Orthorhombic MnZnH4 from first principles

This crystal was built from MnZnF4 (Cmmm; itself made from MnF2 by substitution) by replacing F by H.

VASP relaxed the cell in PBE, with PBE PAW potentials (H, Mn_pv, Zn), a 520 eV cutoff, Gaussian smearing of 0.1 eV.

Computing times, on virtual CPUs of a shared server
Method | k-points | One run
PBE (VASP) | 8×8×11 | 1.8 min on 2 CPUs
One run is the wall time to compute the 6-atom cell from scratch, at fixed geometry with those k-points, plus any analysis of its bands, orbitals and charges, which differs between methods.

A machine-learned potential finds that this structure, once disturbed, distorts and gains at least 104 meV per atom. The density of states is a broadened average over interpolated bands, and can be 20% or more from the value at the Fermi level itself. The formation energy's elemental references include antiferromagnetic fcc Mn. Bulk MnZnH4 was computed with parallel spins. At its relaxed geometry under PBE, one antiparallel start ends about 150 meV per magnetic atom higher, and no other order was tried.

The crystal is orthorhombic (Cmmm). Its primitive cell in extended XYZ format, in Å:
6
Lattice="3.033 3.0116 0 -3.033 3.0116 0 0 0 2.6528" pbc="T T T"
H 0 4.163 0
H 1.721 3.012 1.326
H 0 1.86 0
H -1.721 3.012 1.326
Mn 0 3.012 1.326
Zn 0 0 0

Property | PBE
Formation energy (eV/atom) | 0.239
Spin moment per atom (μB) | 0.48
Volume per atom (Å³) | 8.08
Density of states at E_F (states/eV per atom) | 0.27

It has no band gap in PBE, and the states at the Fermi level are mainly Mn d.

In PBE it is unstable against its elements.